WTiN (P2/m)

WTiN was modelled from WMoN (P2/m; itself made from Mo2N by substitution) by replacing Mo by Ti.

How was it computed?
Structure relaxed by r2SCAN in a DFT program. Relaxed separately: PBEsol.

Computing times, on virtual CPUs of a shared AMD EPYC server
Method | k-points | One run
r2SCAN | 9×14×8 | 92 s on 1 CPU
PBEsol | 9×14×8 | 46 s on 1 CPU
r2SCAN+SOC | 9×14×8 | 1.9 min on 2 CPUs
HSE06 | 7×11×7 | 64 s on 4 CPUs
HISS | 7×11×7 | 54 s on 4 CPUs
PBEsol+DMFT (w2dynamics) | 12×8×8 | not given
One run is the wall time to compute the 6-atom cell from scratch, at fixed geometry with those k-points, plus any analysis of its bands, orbitals and charges, which differs between methods. DMFT's k-points and times are for primitive cells, which can have fewer atoms, and one run covers its bands and all the iterations of its loop.

A machine-learned potential finds that this structure, once disturbed, distorts and gains at least 53 meV per atom. The plasma energy is the unscreened one, from the bands' slopes on the Fermi surface, which was sampled on a fine grid of its own, and not on the k-mesh. It is not the plasmon's energy, which is shifted by transitions between bands. Among metals that have been measured, Drude fits to optical data mostly come within 10% of such values for simple and noble metals. They are up to about 40% lower for transition metals and their compounds, and lower still for strongly correlated ones. The mean over directions is a root mean square. Spin-orbit coupling can matter with W: in tests on metals with 5d elements, it lowered the plasma energy by 5% typically and 17% at most. The product ρλ of resistivity and mean free path follows from the Fermi surface alone, which was sampled on a fine grid of its own, and not on the k-mesh. It assumes one mean free path λ for all electrons, and gives neither ρ nor λ by itself. The smaller it is, the less resistivity a thin film's or wire's surfaces add. As a guide to real films it is rough: among metals that have been measured, fits to resistivity against thickness match it for some, and are larger for most, at times tenfold. The mean over directions is a harmonic one. Spin-orbit coupling can matter with W: in tests on W and Pt, it raised ρλ by 10 to 25%.

What does the calculation predict?
Property | r2SCAN | PBEsol
Formation energy (eV/atom) | −0.773 | −0.817
Volume per atom (Å³) | 12.07 | 11.88
Drude plasma energy (mean over directions), in eV | 3.88 | 4.03
Resistivity times mean free path, ρλ (mean over directions), in 10⁻¹⁶ Ω m² | 12.7 | 11.5

It has no band gap in r2SCAN, and the states at the Fermi level are mainly Ti d and W d. It has none in HSE06 or HISS either. Dynamical mean-field theory (PBEsol+DMFT in w2dynamics; U = 4.6 eV and J = 0.57 eV on Ti d; a static U of 6 eV on N p) describes the paramagnet at 600 K. Such results depend on U and J, and some true Mott insulators stay metals. The paramagnet is a Fermi liquid. It has a mass enhancement of 1.1 and no large unscreened d moment.

What is known of its stability?
At 0 K, PBEsol finds it unstable against strain.

Where are the atoms?
The crystal is monoclinic (P2/m). Its primitive cell in JSON:
{"lattice_angstrom": [[5.1369, 0.0, -0.0557], [0.0, 2.8338, 0.0], [-1.769, 0.0, 4.9945]], "species": ["N", "N", "Ti", "Ti", "W", "W"], "fractional": [[0.0, 0.0, 0.0], [0.5, 0.5, 0.0], [0.2367, 0.0, 0.756], [0.7633, 0.0, 0.244], [0.7211, 0.5, 0.7268], [0.2789, 0.5, 0.2732]]}